Relaxed structures: TaNi7

One point defect at a time was put into TaNi7: Ni vacancy (site 2 of 3); Ni vacancy (site 3 of 3); N interstitial. The perfect cell has 24 atoms. Its lattice was held, and the atoms relaxed.

A neutral Ni vacancy (site 2 of 3) in TaNi7 (P-6m2), 24-atom cell, relaxed in r2SCAN:
23
Lattice="5.0451 0 4.0778 -2.5226 4.3692 4.0778 -2.5226 -4.3692 4.0778" pbc="T T T"
Ta -2.468 -4.281 4.081
Ni 1.286 -2.177 4.087
Ta -0.049 -0.091 4.075
Ni 2.526 -0.024 4.096
Ni -1.239 2.193 4.059
Ni 1.221 2.159 4.077
Ni -1.218 -3.616 6.122
Ni 1.216 -3.611 6.118
Ni -2.502 -1.461 6.067
Ni -0.017 -1.525 6.112
Ni -3.733 0.777 6.122
Ni -1.31 0.753 6.115
Ni 1.296 0.751 6.11
Ni 3.743 0.752 6.117
Ni -2.523 2.862 6.111
Ni -0.01 2.919 6.117
Ni 2.52 2.871 6.124
Ni 2.536 -1.472 6.167
Ni -2.517 -0.025 8.146
Ni 2.514 0 8.148
Ni 1.257 -2.177 8.163
Ta 0.004 -0.002 8.156
Ni 1.263 2.232 8.157

A neutral Ni vacancy (site 2 of 3) in TaNi7 (P-6m2), 24-atom cell, relaxed in PBEsol:
23
Lattice="5.0327 0 4.0676 -2.5163 4.3584 4.0676 -2.5163 -4.3584 4.0676" pbc="T T T"
Ni -1.236 2.189 4.05
Ta -2.464 -4.271 4.071
Ta -0.049 -0.09 4.064
Ni 2.519 -0.024 4.085
Ni 1.22 2.155 4.067
Ni -1.216 -3.607 6.108
Ni 1.214 -3.603 6.104
Ni -2.496 -1.458 6.053
Ni -0.017 -1.52 6.097
Ni 1.291 0.748 6.094
Ni 3.734 0.75 6.101
Ni -3.725 0.775 6.106
Ni -1.305 0.75 6.099
Ni -2.516 2.857 6.095
Ni -0.009 2.911 6.101
Ni 2.514 2.866 6.109
Ni 2.531 -1.468 6.15
Ni 1.255 -2.171 8.142
Ni -2.509 -0.022 8.126
Ta 0.003 -0.002 8.135
Ni 2.507 -0.002 8.128
Ni -1.236 2.184 8.145
Ni 1.26 2.225 8.135

A neutral Ni vacancy (site 3 of 3) in TaNi7 (P-6m2), 24-atom cell, relaxed in r2SCAN:
23
Lattice="5.0451 0 4.0778 -2.5226 4.3692 4.0778 -2.5226 -4.3692 4.0778" pbc="T T T"
Ni -1.26 -2.182 4.078
Ni 1.27 -2.172 4.067
Ta -0.012 0.007 4.078
Ni 2.516 -0.014 4.089
Ni -1.252 2.209 4.085
Ni 1.26 2.182 4.078
Ni -1.191 -3.629 6.093
Ni -2.501 -1.469 6.117
Ni 0.025 -1.524 6.14
Ni 2.509 -1.509 6.116
Ni 1.288 0.735 6.144
Ni 3.742 0.738 6.108
Ni -3.71 0.76 6.113
Ni -1.291 0.76 6.126
Ni 2.532 2.833 6.12
Ni -2.515 2.886 6.09
Ni 0.039 2.951 6.117
Ta 2.47 -4.332 8.072
Ni 2.506 -0.021 8.148
Ni 1.275 -2.167 8.157
Ni -2.531 -0.021 8.155
Ta -0.058 0.027 8.239
Ni 1.238 2.198 8.156

A neutral Ni vacancy (site 3 of 3) in TaNi7 (P-6m2), 24-atom cell, relaxed in PBEsol:
23
Lattice="5.0327 0 4.0676 -2.5163 4.3584 4.0676 -2.5163 -4.3584 4.0676" pbc="T T T"
Ni -1.258 -2.176 4.068
Ni 1.265 -2.167 4.059
Ta -0.011 0.006 4.068
Ni 2.51 -0.012 4.076
Ni -1.249 2.203 4.074
Ni 1.256 2.177 4.068
Ni -1.189 -3.62 6.078
Ni -2.497 -1.464 6.101
Ni 0.024 -1.519 6.125
Ni 2.504 -1.504 6.1
Ni 1.284 0.731 6.129
Ni 3.734 0.734 6.092
Ni -3.7 0.758 6.098
Ni -1.285 0.758 6.111
Ni 2.526 2.826 6.105
Ni -2.508 2.881 6.074
Ni 0.039 2.942 6.102
Ta 2.464 -4.322 8.052
Ni 1.271 -2.162 8.135
Ni -2.525 -0.019 8.135
Ni 2.501 -0.02 8.128
Ni 1.236 2.192 8.135
Ta -0.058 0.027 8.219

A neutral N interstitial in TaNi7 (P-6m2), 24-atom cell, relaxed in r2SCAN:
25
Lattice="5.0451 0 4.0778 -2.5226 4.3692 4.0778 -2.5226 -4.3692 4.0778" pbc="T T T"
Ta 0.008 -0.019 0.07
Ni -1.289 -2.188 4.091
Ni -2.518 0.001 4.1
Ta -0.01 -0.007 4.07
Ni 2.525 0.025 4.075
Ni -1.243 2.194 4.074
Ni 1.235 2.179 4.069
Ni -1.214 -3.636 6.13
Ni -0.025 -1.558 6.078
Ni -2.51 -1.47 6.12
Ni -1.307 0.741 6.099
Ni 1.293 0.787 6.094
Ni 3.744 0.785 6.138
Ni -2.514 2.846 6.127
Ni -0.009 2.913 6.082
Ni 2.535 2.853 6.109
Ni 1.215 -3.678 6.157
Ni 2.506 -1.324 6.184
Ni -3.727 0.707 6.164
Ta 0.012 -0.109 8.039
Ni -2.527 -0.027 8.149
Ni -1.294 2.204 8.087
Ni 1.3 2.218 8.093
Ni 1.29 -2.197 8.183
N 0.003 1.571 9.255

A neutral N interstitial in TaNi7 (P-6m2), 24-atom cell, relaxed in PBEsol:
25
Lattice="5.0327 0 4.0676 -2.5163 4.3584 4.0676 -2.5163 -4.3584 4.0676" pbc="T T T"
Ta 0.007 -0.018 0.066
Ni -1.283 -2.182 4.079
Ni -2.511 0.001 4.089
Ta -0.009 -0.006 4.061
Ni 2.517 0.025 4.064
Ni -1.242 2.188 4.064
Ni 1.232 2.172 4.058
Ni 1.209 -3.669 6.139
Ni -1.213 -3.626 6.113
Ni -0.024 -1.551 6.062
Ni -2.505 -1.466 6.103
Ni -3.715 0.705 6.146
Ni -1.302 0.739 6.084
Ni 1.289 0.785 6.079
Ni 3.736 0.782 6.121
Ni -2.507 2.843 6.111
Ni 2.527 2.848 6.095
Ni -0.007 2.906 6.069
Ni 2.5 -1.319 6.166
Ta 0.011 -0.108 8.023
Ni -2.521 -0.028 8.128
Ni -1.287 2.195 8.07
Ni 1.293 2.209 8.078
Ni 1.287 -2.192 8.16
N 0.003 1.565 9.238
